Monoclinic Nb4AsP3 from first principles

The starting structure is that of NbP (I4_1md), with 1/4 of the P replaced by As in one ordered arrangement.

Method
Structure relaxed by PBE in the program VASP. Relaxed separately: the machine-learned potential PET-MAD-S 1.6.

Computing times, on virtual CPUs of a shared server
Method | k-points | One run
PBE (VASP) | 11×11×6 | 3.5 min on 4 CPUs
PET-MAD-S 1.6 | n/a | under 1 s on 1 CPU
One run is the wall time to compute the 8-atom cell from scratch, at fixed geometry with those k-points, plus any analysis of its bands, orbitals and charges, which differs between methods.

The density of states is a broadened average over interpolated bands, and can be 20% or more from the value at the Fermi level itself. The orbitals' densities at the program's own Fermi level add up to more than the PBE density of states. Two such values in three are over 10% too low, and some by half. The formation energy's elemental references include orthorhombic P. The k-mesh alone can make changes of about 3% in the density of states, so its trend here is hardly resolved.

Structure
data_Nb4AsP3
_symmetry_space_group_name_H-M 'Cm'
_symmetry_Int_Tables_number 8
_cell_length_a 11.979
_cell_length_b 3.361
_cell_length_c 6.789
_cell_angle_alpha 90
_cell_angle_beta 106.44
_cell_angle_gamma 90
loop_
_atom_site_label
_atom_site_fract_x
_atom_site_fract_y
_atom_site_fract_z
P1 0.9156 0 0.9578
P2 0.1669 0 0.8345
P3 0.1684 0 0.3332
As1 0.9192 0 0.4596
Nb1 0.5014 0 0.7601
Nb2 0.7472 0 0.6272
Nb3 0.5025 0 0.2417
Nb4 0.7483 0 0.1207

Stability
At 0 K, PET-MAD-S 1.6 finds no imaginary vibration in a supercell of 16 atoms.

Properties
Property | Method and value
Formation energy (eV/atom) | PBE gives −0.944, PET-MAD-S 1.6 gives −1.028
Volume per atom (Å³) | PBE gives 16.39, PET-MAD-S 1.6 gives 16.37
Bulk modulus (GPa) | PET-MAD-S 1.6 gives 166
Density of states at E_F (states/eV per atom) | PBE gives 0.16

It has no band gap in PBE, and the states at the Fermi level are mainly Nb d.